Relaxed structures: BaSr2Ru3O9

Biaxial strain was applied to BaSr2Ru3O9 in the (100) plane. Positive strain is tensile. The atoms and the rest of the lattice relaxed, so that the only stress is the imposed one.

BaSr2Ru3O9 (P4/mmm), -1% biaxial strain in the (100) plane, spin-polarized, relaxed in PBEsol (VASP):
{"group": "Pmmm", "cell": {"a": 3.892, "b": 3.967, "c": 11.71}, "sites": [["Ba", "1h", 0.5, 0.5, 0.5], ["O", "1b", 0.5, 0, 0], ["O", "1c", 0, 0, 0.5], ["O", "1e", 0, 0.5, 0], ["O", "2q", 0, 0, 0.1656], ["O", "2r", 0, 0.5, 0.3258], ["O", "2s", 0.5, 0, 0.3277], ["Ru", "1a", 0, 0, 0], ["Ru", "2q", 0, 0, 0.3313], ["Sr", "2t", 0.5, 0.5, 0.1651]]}

BaSr2Ru3O9 (P4/mmm), +0.5% biaxial strain in the (100) plane, spin-polarized, relaxed in PBEsol (VASP):
{"group": "Pmmm", "cell": {"a": 3.918, "b": 3.951, "c": 11.887}, "sites": [["Ba", "1h", 0.5, 0.5, 0.5], ["O", "1b", 0.5, 0, 0], ["O", "1c", 0, 0, 0.5], ["O", "1e", 0, 0.5, 0], ["O", "2q", 0, 0, 0.1646], ["O", "2r", 0, 0.5, 0.3259], ["O", "2s", 0.5, 0, 0.3266], ["Ru", "1a", 0, 0, 0], ["Ru", "2q", 0, 0, 0.3306], ["Sr", "2t", 0.5, 0.5, 0.1649]]}

BaSr2Ru3O9 (P4/mmm), +1% biaxial strain in the (100) plane, other dimensions held, spin-polarized, relaxed in PBEsol (VASP):
{"group": "Pmmm", "cell": {"a": 3.931, "b": 3.97, "c": 11.946}, "sites": [["Ba", "1h", 0.5, 0.5, 0.5], ["O", "1b", 0.5, 0, 0], ["O", "1c", 0, 0, 0.5], ["O", "1e", 0, 0.5, 0], ["O", "2q", 0, 0, 0.1645], ["O", "2r", 0, 0.5, 0.3258], ["O", "2s", 0.5, 0, 0.3266], ["Ru", "1a", 0, 0, 0], ["Ru", "2q", 0, 0, 0.3305], ["Sr", "2t", 0.5, 0.5, 0.1649]]}
